Computed properties of Sc5PdSi4 (P4/mmm)

Sc5PdSi4 was modelled from Sc5PdGa4 (P4/mmm) by replacing Ga by Si.

Our DFT code relaxed the cell in PBEsol, with our DFT code's soft PAW datasets, plane waves to 420 eV, Gaussian smearing of 0.1 eV. A copy was also relaxed with the hybrid HSE12+SOC (our DFT code), the machine-learned potential PET-OMat-S and r2SCAN (our DFT code).

Computing times, on virtual CPUs of a shared AMD EPYC server
Method | k-points | One run
PBEsol (our DFT code) | 10×10×2 | 31 s on 1 CPU
r2SCAN (our DFT code) | 10×10×2 | 28 s on 1 CPU
HSE12+SOC (our DFT code) | 10×10×2 | 1.9 min on 16 CPUs
PET-OMat-S | n/a | under 1 s on 1 CPU
PBEsol+DMFT (w2dynamics) | 10×10×2 | not given
One run is the wall time to compute the 10-atom cell from scratch, at fixed geometry with those k-points, plus any analysis of its bands, orbitals and charges, which differs between methods. DMFT's k-points and times are for primitive cells, which can have fewer atoms, and one run covers its bands and all the iterations of its loop.

A machine-learned potential finds that this structure, once disturbed, distorts and gains at least 71 meV per atom. HSE12+SOC tends to make a metal's bands too wide and its moments too large, so a GGA is often nearer to measurement. HSE12 is a refit of the screened hybrid HSE06, with more exact exchange. The density of states is a broadened average over interpolated bands, and can be 20% or more from the value at the Fermi level itself. A review of the runs doubts the density of states, formation energy and highest phonon at Γ, as the cell's symmetry or starting geometry may have kept it from a lower structure.

The crystal is tetragonal (P4/mmm). Its primitive cell in extended XYZ format, in Å:
10
Lattice="3.4606 0 0 0 3.4606 0 0 0 14.4763" pbc="T T T"
Sc 0 0 0
Sc 0 0 2.875
Sc 0 0 11.601
Sc 0 0 5.736
Sc 0 0 8.741
Si 1.73 1.73 1.5
Si 1.73 1.73 12.976
Si 1.73 1.73 4.298
Si 1.73 1.73 10.179
Pd 1.73 1.73 7.238

At 0 K, PBEsol finds it unstable against strain.

Formation energy (eV/atom): PBEsol gives −0.614, PET-OMat-S gives −0.563, r2SCAN gives −0.563
Volume per atom (Å³): PBEsol gives 17.34, HSE12+SOC gives 17.96, PET-OMat-S gives 17.96, r2SCAN gives 17.92
Density of states at E_F (states/eV per atom): PBEsol gives 1.01, HSE12+SOC gives 0.56, r2SCAN gives 0.88
Highest phonon at Γ (cm⁻¹): PBEsol gives 280, PET-OMat-S gives 269, r2SCAN gives 276

It has no band gap in PBEsol, and the states at the Fermi level are mainly Sc d. It has none in HSE12+SOC either. VdW-DF2 in the program VASP disagrees on the formation energy, giving −0.402 eV/atom. Dynamical mean-field theory (PBEsol+DMFT in w2dynamics; U = 5.1 eV and J = 0.7 eV on Pd d) describes the paramagnet at 600 K. Such results depend on U and J. The paramagnet is a Fermi liquid. It has a mass enhancement of 1.0 and no large unscreened d moment.